Mg3ZnSe4 (Cmmm)

Mg3ZnSe4 was derived from Mg3ZnO4 (Cmmm; itself made from MgO by substitution) by replacing O by Se.

Method
Structure relaxed by PBE in the program GPAW. Also run on that structure: the hybrid HSE06 (VASP) and LDA+U (our DFT code; an effective U of 7.5 eV on Zn d (orthogonalised atomic orbitals)). Relaxed separately: the machine-learned potential SevenNet-0.

Computing times, on virtual CPUs of a shared Intel Xeon (Granite Rapids) server
Method | k-points | One run
PBE (GPAW) | 4×4×7 | not given
LDA+U (our DFT code) | 4×4×7 | 2.1 min on 1 CPU
r2SCAN (our DFT code) | 4×4×7 | 60 s on 1 CPU
HSE06 (VASP) | 2×2×4 | not given
SevenNet-0 | n/a | under 1 s on 1 CPU
One run is the wall time to compute the 8-atom cell from scratch, at fixed geometry with those k-points, plus any analysis of its bands, orbitals and charges, which differs between methods.

The HSE06 k-mesh misses a band edge, which was reached by a step of 0.11 eV along the PBE bands.

Structure
The crystal is orthorhombic (Cmmm). Its primitive cell in fractional coordinates:
a, b, c = 6.723, 6.723, 3.863 Å; α, β, γ = 90°, 90°, 109.81°
Se 0.7475 0.2525 0
Se 0.7607 0.7607 0.5
Se 0.2525 0.7475 0
Se 0.2393 0.2393 0.5
Mg 0 0.5 0.5
Mg 0.5 0.5 0
Mg 0.5 0 0.5
Zn 0 0 0

Mg has 6 Se at 2.72 to 2.79 Å; Zn has 6 Se at 2.67 to 2.78 Å.

Properties
Property | Method and value
Band gap (eV) | PBE gives 0.44, HSE06 gives 1.29, LDA+U gives 0.32
Formation energy (eV/atom) | PBE gives −1.019, SevenNet-0 gives −1.010
Volume per atom (Å³) | PBE gives 20.53, SevenNet-0 gives 20.62
Bulk modulus (GPa) | SevenNet-0 gives 68
Harmonic-mean electron mass (m_e) | LDA+U gives 0.267
Highest TO phonon at Γ (cm⁻¹) | SevenNet-0 gives 292

In PBE the gap is indirect; the valence edge is mainly Se p; the conduction edge is mainly Zn s and Mg s.

Stability
At 0 K, r2SCAN in our DFT code finds no imaginary vibration at the zone centre.